Relaxed structures: Ti2SiGe

In Ti2SiGe, a fraction x of the Ti atoms was replaced by Hf. Every composition used one cell of 8 atoms with 4 of these sites, and the atoms and the lattice relaxed.

HfTi3Si2Ge2 (Fmmm), unstable to distortion according to a learned potential, relaxed in PBEsol (VASP):
{"group": "Fmmm", "cell": {"a": 7.387, "b": 7.567, "c": 8.932}, "sites": [["Ge", "8c", 0, 0.25, 0.25], ["Hf", "4b", 0, 0, 0.5], ["Si", "8e", 0.25, 0.25, 0], ["Ti", "4a", 0, 0, 0], ["Ti", "8d", 0.25, 0, 0.25]]}

HfTiSiGe (Pmmm), relaxed in PBEsol (VASP):
{"group": "Pmmm", "cell": {"a": 3.747, "b": 3.81, "c": 4.552}, "sites": [["Ge", "1e", 0, 0.5, 0], ["Hf", "1c", 0, 0, 0.5], ["Si", "1h", 0.5, 0.5, 0.5], ["Ti", "1b", 0.5, 0, 0]]}

Hf3TiSi2Ge2 (Fmmm), unstable to distortion according to a learned potential, relaxed in PBEsol (VASP):
{"group": "Fmmm", "cell": {"a": 7.593, "b": 7.632, "c": 9.375}, "sites": [["Ge", "8e", 0.25, 0.25, 0], ["Hf", "4b", 0, 0, 0.5], ["Hf", "8c", 0, 0.25, 0.25], ["Si", "8d", 0.25, 0, 0.25], ["Ti", "4a", 0, 0, 0]]}

Hf2SiGe (Pmmm), relaxed in PBEsol (VASP):
{"group": "Pmmm", "cell": {"a": 3.775, "b": 3.883, "c": 4.816}, "sites": [["Ge", "1d", 0.5, 0, 0.5], ["Hf", "1a", 0, 0, 0], ["Hf", "1g", 0, 0.5, 0.5], ["Si", "1f", 0.5, 0.5, 0]]}
